Relaxed structures: GaAlP2

In GaAlP2, one Al atom in 8 was replaced by Ge or Cd. All runs used one cell of 32 atoms, in which the atoms and the lattice relaxed.

Ge substituting for Al in GaAlP2 (P-4m2), 1 in 8, relaxed in PBE:
{"group": "I-42m", "cell": {"a": 11.021, "c": 11.039}, "sites": [["Al", "2b", 0, 0, 0.5], ["Al", "4c", 0, 0.5, 0], ["Al", "8i", 0.2494, 0.2494, 0.5011], ["Ga", "16j", 0.0012, 0.2508, 0.2507], ["Ge", "2a", 0, 0, 0], ["P", "8i", 0.1251, 0.1251, 0.3759], ["P", "8i", 0.1269, 0.1269, 0.8734], ["P", "16j", 0.1249, 0.3751, 0.6242]]}
